Crystal record: Au3Sn (Pmmn)

Au3Sn was derived from Ni3Sn (Pmmn) by replacing Ni by Au.

Structure relaxed by r2SCAN in the program VASP. Relaxed separately: PBEsol (VASP) and the machine-learned potential MACE-MPA-0.

Computing times, on virtual CPUs of a shared Intel Xeon server
Method | k-points | One run
r2SCAN (VASP) | 8×7×8 | not given
r2SCAN (GPAW) | 8×7×8 | 4.5 min on 8 CPUs
PBEsol (VASP) | 8×7×8 | not given
rSCAN (VASP) | 8×7×8 | not given
MACE-MPA-0 | n/a | under 1 s on 1 CPU
One run is the wall time to compute the 8-atom cell from scratch, at fixed geometry with those k-points, plus any analysis of its bands, orbitals and charges, which differs between methods.

A machine-learned potential finds that this structure, once disturbed, distorts and gains at least 12 meV per atom. The density of states is a broadened average over interpolated bands, and can be 20% or more from the value at the Fermi level itself.

The crystal is orthorhombic (Pmmn). Its primitive cell in POSCAR format:
Au3Sn
1.0
5.1634 0 0
0 5.8943 0
0 0 5.0384
Au Sn
6 2
Direct
0.5 0.5 0.1549
0 0 0.8451
0.5 0.747 0.655
0 0.753 0.345
0.5 0.253 0.655
0 0.247 0.345
0.5 0 0.1618
0 0.5 0.8382

Property | Method and value
Formation energy (eV/atom) | r2SCAN gives −0.015, PBEsol gives −0.082, MACE-MPA-0 gives −0.060
Volume per atom (Å³) | r2SCAN gives 19.17, PBEsol gives 18.52, MACE-MPA-0 gives 19.71
Bulk modulus (GPa) | MACE-MPA-0 gives 93
Density of states at E_F (states/eV per atom) | r2SCAN gives 0.23, PBEsol gives 0.26

It has no band gap in r2SCAN.

At 0 K, MACE-MPA-0 finds no imaginary vibration in a supercell of 64 atoms.